Computed properties of In6SbPTe4 (C2/m)

This crystal was modelled from In3SbTe2 (P-3m1) by replacing 50% of the Sb by Bi in an ordered pattern, then replacing Bi by P.

How was it computed?
Structure relaxed by PBEsol in our DFT code. Relaxed separately: the hybrid HSE06 (our DFT code) and the machine-learned potential SevenNet-l3i5.

Computing times, on virtual CPUs of a shared AMD EPYC server
Method | k-points | One run
PBEsol (our DFT code) | 7×4×7 | 1.8 min on 1 CPU
r2SCAN (our DFT code) | 7×4×7 | 63 s on 2 CPUs
OFR2 (VASP) | 7×4×7 | not given
HSEsol (our DFT code) | 7×4×7 | 81 s on 12 CPUs
HSE06 (our DFT code) | 7×4×7 | 53 s on 16 CPUs
SevenNet-l3i5 | n/a | under 1 s on 1 CPU
One run is the wall time to compute the 12-atom cell from scratch, at fixed geometry with those k-points, plus any analysis of its bands, orbitals and charges, which differs between methods.

The formation energy's elemental references include orthorhombic P. HSE06 tends to make a metal's bands too wide and its moments too large, so a GGA is often nearer to measurement. The density of states is a broadened average over interpolated bands, and can be 20% or more from the value at the Fermi level itself.

What does the calculation predict?
Property | PBEsol | HSE06 | SevenNet-l3i5
Formation energy (eV/atom) | −0.211 | −0.256 | −0.214
Volume per atom (Å³) | 27.17 | 27.79 | 28.72
Bulk modulus (GPa) | 54 | n/a | 43
Density of states within 0.4 eV of E_F (states/eV per atom) | 0.31 | 0.26 | n/a
Shear modulus (GPa) | 26 | n/a | 18
Debye temperature from elasticity (K) | 215 | n/a | 179

It has no band gap in PBEsol, and the states at the Fermi level are mainly In s, In p and Te p. It has none in HSEsol or HSE06 either.

What is known of its stability?
At 0 K, PBEsol finds no imaginary vibration at the zone centre.

Where are the atoms?
The crystal is monoclinic (C2/m). Its primitive cell in extended XYZ format, in Å:
12
Lattice="-4.2241 0 0 0 7.3761 0.0212 2.112 -3.718 -10.4755" pbc="T T T"
In 0 7.279 -0.026
In 0 0.067 -10.417
In -2.112 -1.406 -6.787
In 0 2.581 -6.685
In 0 4.765 -3.759
In -2.112 1.376 -3.678
P -2.112 3.673 -5.222
Sb 0 -0.015 -5.232
Te -2.112 6.131 -1.817
Te 0 2.466 -1.751
Te 0 -2.496 -8.714
Te -2.112 1.216 -8.627